Li4SeSO8 (P-1)

This crystal was derived from Li2SO4 (P21/c) by replacing 50% of the S by Se in an ordered pattern.

Structure relaxed by r2SCAN in our DFT code. Also run on that structure: the hybrid PBE0@PBE (GPAW). Relaxed separately: PBEsol (our DFT code).

Computing times, on virtual CPUs of a shared Intel Xeon (Granite Rapids) server
Method | k-points | One run
r2SCAN (our DFT code) | 3×5×3 | 3 min on 2 CPUs
r2SCAN (VASP) | 3×5×3 | not given
PBEsol (our DFT code) | 3×5×3 | 3.4 min on 1 CPU
r2SCAN+rVV10 (VASP) | 3×5×3 | not given
PBE0@PBE (GPAW) | 2×3×2 | not given
One run is the wall time to compute the 28-atom cell from scratch, at fixed geometry with those k-points, plus any analysis of its bands, orbitals and charges, which differs between methods.

The formation energy's elemental references include the S8 molecule.

Method | Band gap (eV) | Formation energy (eV/atom) | Volume per atom (Å³) | Harmonic-mean electron mass (m_e)
r2SCAN | 5.26 | −1.803 | 12.22 | 1.009
PBE0@PBE | 7.46 | n/a | n/a | n/a
PBEsol | 4.39 | −1.741 | 12.42 | 1.111

In r2SCAN the gap is indirect; the valence edge is mainly O p.

At 0 K, the machine-learned potential SevenNet-0 finds no imaginary vibration in a supercell of 56 atoms.

The crystal is triclinic, P-1 (No. 2), with a = 5.038 Å, b = 8.337 Å, c = 8.563 Å, α = 108.0°, β = 90.6°, γ = 90.4°. Its sites are Li 2i (0.076, 0.939, 0.131), 2i (0.412, 0.444, 0.125), 2i (0.075, 0.711, 0.375), 2i (0.420, 0.199, 0.386); O 2i (0.548, 0.220, 0.604), 2i (0.058, 0.285, 0.417), 2i (0.603, 0.347, 0.279), 2i (0.147, 0.151, 0.725), 2i (0.061, 0.486, 0.222), 2i (0.567, 0.034, 0.771), 2i (0.992, 0.155, 0.099), 2i (0.510, 0.668, 0.105); S 2i (0.436, 0.184, 0.749); Se 2i (0.925, 0.320, 0.255). Li has 4 O at 1.90 to 1.99 Å; Se has 4 O at 1.64 to 1.65 Å; S has 4 O at 1.48 Å.